HfNb2CN2 (Immm)

The starting structure is that of NbN (Fm-3m), with 1/3 of the Nb replaced by Hf and 1/3 of the N replaced by C in one ordered arrangement.

Method
We optimised the atoms and lattice with plane-wave PBEsol in Quantum ESPRESSO, keeping the symmetry. For comparison we relaxed it with the machine-learned potential PET-OMat-S.

Computing times, on virtual CPUs of a shared server
Method | k-points | One run
PBEsol (Quantum ESPRESSO) | 12×12×12 | 78 s on 8 CPUs
PET-OMat-S | n/a | under 1 s on 1 CPU
One run is the wall time to compute the 6-atom cell from scratch, at fixed geometry with those k-points, plus any analysis of its bands, orbitals and charges, which differs between methods.

The density of states is a broadened average over interpolated bands, and can be 20% or more from the value at the Fermi level itself. The formation energy's elemental references include diamond-cubic C.

Structure
data_HfNb2CN2
_symmetry_space_group_name_H-M 'Immm'
_symmetry_Int_Tables_number 71
_cell_length_a 3.145
_cell_length_b 4.465
_cell_length_c 9.407
_cell_angle_alpha 90
_cell_angle_beta 90
_cell_angle_gamma 90
loop_
_atom_site_label
_atom_site_fract_x
_atom_site_fract_y
_atom_site_fract_z
C1 0 0 0
N1 0 0 0.3336
Nb1 0.5 0 0.1596
Hf1 0 0.5 0

Properties
Formation energy (eV/atom): PBEsol gives −1.255, PET-OMat-S gives −1.091
Volume per atom (Å³): PBEsol gives 11.01, PET-OMat-S gives 11.47
Bulk modulus (GPa): PET-OMat-S gives 264
Density of states at E_F (states/eV per atom): PBEsol gives 0.41

It has no band gap in PBEsol, and the states at the Fermi level are mainly Nb d.

Stability
At 0 K, PET-OMat-S finds no imaginary vibration in a supercell of 24 atoms.